Relaxed structures: Nb2N

One point defect at a time was put into Nb2N: N vacancy (site 2 of 2); Nb vacancy; O interstitial. The perfect cell has 27 atoms. Its lattice was held, and the atoms relaxed.

A neutral O interstitial in Nb2N (P-31m), 27-atom cell, relaxed in PBEsol (VASP):
{"group": "R-3m", "cell": {"a": 9.111, "c": 14.843}, "sites": [["N", "3a", 0, 0, 0], ["N", "6c", 0, 0, 0.3292], ["N", "18g", 0, 0.331, 0.5], ["Nb", "18h", 0.1094, 0.5547, 0.0796], ["Nb", "18h", 0.11, 0.555, 0.4173], ["Nb", "18h", 0.11, 0.2201, 0.0836], ["O", "3b", 0, 0, 0.5]]}
